Monoclinic Ta5CN4 from first principles

Ta5CN4 was modelled from W5CN4 (Cm; itself made from WN by substitution) by replacing W by Ta.

Method
We optimised the atoms and lattice with plane-wave r2SCAN in VASP, keeping the symmetry. For comparison we relaxed it with the machine-learned potential SevenNet-l3i5.

Computing times, on virtual CPUs of a shared Intel Xeon server
Method | k-points | One run
r2SCAN (VASP) | 12×6×12 | 3.7 min on 6 CPUs
TPSS (VASP) | 12×6×12 | 4.9 min on 6 CPUs
SevenNet-l3i5 | n/a | 1.5 s on 1 CPU
One run is the wall time to compute the 10-atom cell from scratch, at fixed geometry with those k-points, plus any analysis of its bands, orbitals and charges, which differs between methods.

The formation energy's elemental references include diamond-cubic C. The density of states is a broadened average over interpolated bands, and can be 20% or more from the value at the Fermi level itself.

Structure
The crystal is monoclinic (Cm). Its primitive cell in extended XYZ format, in Å:
10
Lattice="2.9614 0 0 0 -0.597 -5.852 -1.4807 6.3075 -0.0558" pbc="T T T"
C 1.481 4.346 -2.773
N 0 5.385 -5.139
N 0 3.314 -0.414
N 1.481 1.695 -3.921
N 0 0.686 -1.554
Ta 1.481 4.984 -0.642
Ta 0 3.376 -4.119
Ta 1.481 2.349 -1.776
Ta 0 0.725 -5.279
Ta 0 5.997 -2.984

Stability
At 0 K, SevenNet-l3i5 finds no imaginary vibration in a supercell of 20 atoms.

Properties
Method | Formation energy (eV/atom) | Volume per atom (Å³) | Bulk modulus (GPa) | Density of states at E_F (states/eV per atom)
r2SCAN | −1.159 | 10.94 | n/a | 0.38
SevenNet-l3i5 | −0.996 | 11.00 | 340 | n/a

It has no band gap in r2SCAN, and the states at the Fermi level are mainly Ta d.